Relaxed structures: Pt6Li6Zn2SnGe

In Pt6Li6Zn2SnGe, every Pt atom was replaced by Ni, Pd or Ir. Each began in the structure of Pt6Li6Zn2SnGe, and the atoms and the lattice relaxed within its symmetry.

Ni6Li6Zn2SnGe (Fmm2), held on the lattice of Pt6Li6Zn2SnGe, relaxed in LDA (VASP):
{"group": "Fmm2", "cell": {"a": 8.563, "b": 11.034, "c": 9.44}, "sites": [["Ge", "4a", 0, 0, 0.6677], ["Li", "8c", 0, 0.1113, 0.4219], ["Li", "8c", 0, 0.1157, 0.9119], ["Li", "8c", 0, 0.2463, 0.6502], ["Ni", "8d", 0.2414, 0, 0.8242], ["Ni", "16e", 0.2415, 0.1115, 0.58], ["Sn", "4a", 0, 0, 0.1655], ["Zn", "8b", 0.25, 0.25, 0.3652]]}
